Nb3Mn (P4/nmm)

Nb3Mn was built from Nb3Cu (P4/nmm) by replacing Cu by Mn.

r2SCAN: meta-GGA DFT (our DFT code), gave the structure
HSE06: hybrid DFT (our DFT code), relaxed for itself
PBEsol: plane-wave DFT (our DFT code), relaxed for itself
PBEsol+SOC: plane-wave DFT (VASP), at the r2SCAN geometry

Computing times, on virtual CPUs of a shared AMD EPYC server
Method | k-points | One run
r2SCAN (our DFT code) | 11×11×3 | 95 s on 1 CPU
r2SCAN (GPAW) | 11×11×3 | not given
PBEsol (our DFT code) | 11×11×3 | 54 s on 1 CPU
PBEsol+SOC (VASP) | 11×11×3 | not given
MGGAC (VASP) | 11×11×3 | not given
r2SCAN (our DFT code, second run) | 11×11×3 | 53 s on 1 CPU
HSE06 (our DFT code) | 9×9×3 | 79 s on 8 CPUs
HSE12 (our DFT code) | 9×9×3 | 82 s on 8 CPUs
One run is the wall time to compute the 8-atom cell from scratch, at fixed geometry with those k-points, plus any analysis of its bands, orbitals and charges, which differs between methods.

r2SCAN tends to overstate a metal's moments. The formation energy's elemental references include antiferromagnetic fcc Mn. HSE06 tends to make a metal's bands too wide and its moments too large, so a GGA is often nearer to measurement. The density of states is a broadened average over interpolated bands, and can be 20% or more from the value at the Fermi level itself. Bulk Nb3Mn was computed with parallel spins. At its relaxed geometry under PBEsol, the lower of two antiparallel starts ends about 20 meV per magnetic atom lower, so the moment, gap and stability given are not the ground state's. That test may not hold for r2SCAN, which finds much larger moments.

Property | r2SCAN | HSE06 | PBEsol | PBEsol+SOC
Formation energy (eV/atom) | 0.022 | 0.063 | 0.075 | n/a
Spin moment per atom (μB) | 0.73 | 0.85 | 0.16 | 0.57
Volume per atom (Å³) | 17.19 | 17.56 | 15.80 | n/a
Density of states at E_F (states/eV per atom) | 1.19 | 0.88 | 1.26 | 1.50

It has no band gap in r2SCAN, and the states at the Fermi level are mainly Nb d. It has none in HSE06 or HSE12 either.

At 0 K, HSE06 finds no imaginary vibration at the zone centre. In r2SCAN it is unstable against its elements.

Tetragonal, P4/nmm (No. 129, origin choice 1), with a = 3.292 Å, c = 12.690 Å
Mn 2c (0, 1/2, 0.4423)
Nb 2c (1/2, 0, 0.0664), 2c (1/2, 0, 0.3263), 2c (0, 1/2, 0.1955)